V3CrPt12 (Im-3m)

This crystal was built from VPt3 (Pm-3m) by replacing 25% of the V by Cr in an ordered pattern.

PBEsol: plane-wave DFT (VASP), gave the structure
SevenNet-l3i5: machine-learned potential, relaxed for itself

Computing times, on virtual CPUs of a shared AMD EPYC server
Method | k-points | One run
PBEsol (VASP) | 5×5×5 | not given
SCAN+rVV10 (VASP) | 5×5×5 | not given
r2SCAN (our DFT code) | 5×5×5 | 61 s on 1 CPU
SevenNet-l3i5 | n/a | under 1 s on 1 CPU
PBEsol+DMFT (w2dynamics) | 6×6×6 | not given
One run is the wall time to compute the 16-atom cell from scratch, at fixed geometry with those k-points, plus any analysis of its bands, orbitals and charges, which differs between methods. DMFT's k-points and times are for primitive cells, which can have fewer atoms, and one run covers its bands and all the iterations of its loop.

The orbital moments come from the runs for the magnetic anisotropy, which add spin-orbit coupling to each method's collinear density on a finer k-mesh than the one listed (in the first method, 8×8×8), with the spins along a cube axis. The element is Cr. Such a moment is a mean over its atoms, is positive along an atom's spin, and counts only what lies near the atom, in a way that differs between programs. In tests, PBEsol's were about right for Ni, but 25 to 40% below the measured ones for Fe and Co. The spins were started parallel, and another order may lie lower.

Property | PBEsol | SevenNet-l3i5
Formation energy (eV/atom) | −0.414 | −0.416
Spin moment per atom (μB) | 0.40 | n/a
Volume per atom (Å³) | 14.45 | 15.11
Orbital moment of the most magnetic element (μB) | 0.087 | n/a

It has no band gap in PBEsol, and the states at the Fermi level are mainly Pt d and V d. Dynamical mean-field theory (PBEsol+DMFT in w2dynamics; U = 4.5 eV and J = 0.7 eV on Cr d; U = 4.9 eV and J = 0.64 eV on V d) describes the paramagnet at 600 K. Such results depend on U and J. The paramagnet is a metal whose carriers scatter off the localised d electrons of Cr, so no mass enhancement is given. It has unscreened d moments of up to 4.0 μB.

At 0 K, PBEsol in our DFT code finds no imaginary vibration at the zone centre. Its PBEsol energy of mixing from VPt3 and CrPt3 in the Pm-3m structure is −15 meV/atom.

The crystal is cubic (Im-3m). Its primitive cell in fractional coordinates:
a, b, c = 6.697, 6.697, 6.697 Å; α, β, γ = 70.53°, 70.53°, 109.47°
Cr 0 0 0
V 0 0.5 0.5
V 0.5 0 0.5
V 0.5 0.5 0
Pt 0.2514 0 0.2514
Pt 0.2514 0.5027 0.7486
Pt 0.7486 0 0.7486
Pt 0.7486 0.4973 0.2514
Pt 0.2514 0.7486 0
Pt 0.2514 0.2514 0.4973
Pt 0.7486 0.7486 0.5027
Pt 0.7486 0.2514 0
Pt 0.5027 0.2514 0.7486
Pt 0.4973 0.7486 0.2514
Pt 0 0.2514 0.2514
Pt 0 0.7486 0.7486